Relaxed structures: HfW2MoN4

Biaxial strain was applied to HfW2MoN4 in the (11-20) plane. Positive strain is tensile. The atoms and the rest of the lattice relaxed, so that the only stress is the imposed one.

HfW2MoN4 (P-3m1), unstable to distortion according to a learned potential, relaxed in PBEsol (VASP):
{"group": "P-3m1", "cell": {"a": 2.869, "c": 11.532}, "sites": [["Hf", "1b", 0, 0, 0.5], ["Mo", "1a", 0, 0, 0], ["N", "2d", "1/3", "2/3", 0.1229], ["N", "2d", "1/3", "2/3", 0.633], ["W", "2c", 0, 0, 0.2454]]}

HfW2MoN4 (P-3m1), -1.2% biaxial strain in the (11-20) plane, relaxed in r2SCAN (VASP):
{"group": "C2/m", "cell": {"a": 4.938, "b": 2.913, "c": 11.451, "beta": 90.0}, "sites": [["Hf", "2c", 0, 0, 0.5], ["Mo", "2a", 0, 0, 0], ["N", "4i", 0.1635, 0.5, 0.8766], ["N", "4i", 0.1639, 0.5, 0.3685], ["W", "4i", 0.0002, 0, 0.7544]]}

HfW2MoN4 (P-3m1), -1.2% biaxial strain in the (11-20) plane, relaxed in PBEsol (VASP):
{"group": "C2/m", "cell": {"a": 4.909, "b": 2.895, "c": 11.394, "beta": 90.0}, "sites": [["Hf", "2c", 0, 0, 0.5], ["Mo", "2a", 0, 0, 0], ["N", "4i", 0.1636, 0.5, 0.8772], ["N", "4i", 0.1639, 0.5, 0.3674], ["W", "4i", 0.0001, 0, 0.7547]]}

HfW2MoN4 (P-3m1), +1.2% biaxial strain in the (11-20) plane, relaxed in r2SCAN (VASP):
{"group": "C2/m", "cell": {"a": 5.058, "b": 2.861, "c": 11.729, "beta": 90.0}, "sites": [["Hf", "2c", 0, 0, 0.5], ["Mo", "2a", 0, 0, 0], ["N", "4i", 0.1692, 0.5, 0.3677], ["N", "4i", 0.1694, 0.5, 0.8764], ["W", "4i", 0, 0, 0.2458]]}

HfW2MoN4 (P-3m1), +1.2% biaxial strain in the (11-20) plane, relaxed in PBEsol (VASP):
{"group": "C2/m", "cell": {"a": 5.028, "b": 2.845, "c": 11.671, "beta": 90.0}, "sites": [["Hf", "2c", 0, 0, 0.5], ["Mo", "2a", 0, 0, 0], ["N", "4i", 0.1692, 0.5, 0.3665], ["N", "4i", 0.1694, 0.5, 0.8771], ["W", "4i", 0, 0, 0.2454]]}

HfW2MoN4 (P-3m1), +2.4% biaxial strain in the (11-20) plane, relaxed in r2SCAN (VASP):
{"group": "C2/m", "cell": {"a": 5.118, "b": 2.839, "c": 11.869, "beta": 90.0}, "sites": [["Hf", "2c", 0, 0, 0.5], ["Mo", "2a", 0, 0, 0], ["N", "4i", 0.1715, 0.5, 0.3672], ["N", "4i", 0.1717, 0.5, 0.8762], ["W", "4i", 0.0001, 0, 0.7541]]}

HfW2MoN4 (P-3m1), +2.4% biaxial strain in the (11-20) plane, relaxed in PBEsol (VASP):
{"group": "C2/m", "cell": {"a": 5.088, "b": 2.823, "c": 11.809, "beta": 90.0}, "sites": [["Hf", "2c", 0, 0, 0.5], ["Mo", "2a", 0, 0, 0], ["N", "4i", 0.1715, 0.5, 0.3659], ["N", "4i", 0.1716, 0.5, 0.877], ["W", "4i", 0.0002, 0, 0.7545]]}

HfW2MoN4 (P-3m1), +2.4% biaxial strain in the (11-20) plane, other dimensions held, relaxed in r2SCAN (VASP):
{"group": "C2/m", "cell": {"a": 5.118, "b": 2.886, "c": 11.869, "beta": 90.0}, "sites": [["Hf", "2c", 0, 0, 0.5], ["Mo", "2a", 0, 0, 0], ["N", "4i", 0.1694, 0.5, 0.3671], ["N", "4i", 0.1696, 0.5, 0.8761], ["W", "4i", 0, 0, 0.7544]]}

HfW2MoN4 (P-3m1), +2.4% biaxial strain in the (11-20) plane, other dimensions held, relaxed in PBEsol (VASP):
{"group": "C2/m", "cell": {"a": 5.088, "b": 2.869, "c": 11.809, "beta": 90.0}, "sites": [["Hf", "2c", 0, 0, 0.5], ["Mo", "2a", 0, 0, 0], ["N", "4i", 0.1694, 0.5, 0.3657], ["N", "4i", 0.1696, 0.5, 0.877], ["W", "4i", 0.0001, 0, 0.7548]]}
